Relaxed structures: Nb5Pb

Shear strain was applied to Nb5Pb between [001] and [100]. The strain is the decrease of the right angle between them, in hundredths of a radian. Indices refer to the conventional cell of the ordered crystal (Cmmm). On the cubic axes of the simpler crystal in which Nb and Pb aren't told apart, [001] is of the type <100> and [100] is of the type <110>. Only the atoms relaxed in the strained cells.

Nb5Pb (Cmmm), +1.2% shear strain between [001] and [100], relaxed in r2SCAN (VASP):
{"group": "C2/m", "cell": {"a": 4.677, "b": 13.819, "c": 3.497, "beta": 90.69}, "sites": [["Nb", "2a", 0, 0, 0], ["Nb", "4g", 0, 0.3226, 0], ["Nb", "4h", 0, 0.1623, 0.5], ["Pb", "2d", 0, 0.5, 0.5]]}

Nb5Pb (Cmmm), +1.2% shear strain between [001] and [100], relaxed in PBEsol (GPAW):
{"group": "C2/m", "cell": {"a": 4.631, "b": 13.726, "c": 3.453, "beta": 90.69}, "sites": [["Nb", "2a", 0, 0, 0], ["Nb", "4g", 0, 0.3224, 0], ["Nb", "4h", 0, 0.1626, 0.5], ["Pb", "2d", 0, 0.5, 0.5]]}

Nb5Pb (Cmmm), +2.4% shear strain between [001] and [100], relaxed in r2SCAN (VASP):
{"group": "C2/m", "cell": {"a": 4.677, "b": 13.819, "c": 3.498, "beta": 91.38}, "sites": [["Nb", "2a", 0, 0, 0], ["Nb", "4g", 0, 0.3226, 0], ["Nb", "4h", 0, 0.1623, 0.5], ["Pb", "2d", 0, 0.5, 0.5]]}

Nb5Pb (Cmmm), +2.4% shear strain between [001] and [100], relaxed in PBEsol (GPAW):
{"group": "C2/m", "cell": {"a": 4.632, "b": 13.726, "c": 3.453, "beta": 91.38}, "sites": [["Nb", "2a", 0, 0, 0], ["Nb", "4g", 0, 0.3224, 0], ["Nb", "4h", 0, 0.1626, 0.5], ["Pb", "2d", 0, 0.5, 0.5]]}

Nb5Pb (Cmmm), +3.6% shear strain between [001] and [100], relaxed in r2SCAN (VASP):
{"group": "C2/m", "cell": {"a": 4.677, "b": 13.819, "c": 3.498, "beta": 92.06}, "sites": [["Nb", "2a", 0, 0, 0], ["Nb", "4g", 0, 0.3225, 0], ["Nb", "4h", 0, 0.1623, 0.5], ["Pb", "2d", 0, 0.5, 0.5]]}

Nb5Pb (Cmmm), +3.6% shear strain between [001] and [100], relaxed in PBEsol (GPAW):
{"group": "C2/m", "cell": {"a": 4.632, "b": 13.726, "c": 3.454, "beta": 92.06}, "sites": [["Nb", "2a", 0, 0, 0], ["Nb", "4g", 0, 0.3224, 0], ["Nb", "4h", 0, 0.1626, 0.5], ["Pb", "2d", 0, 0.5, 0.5]]}
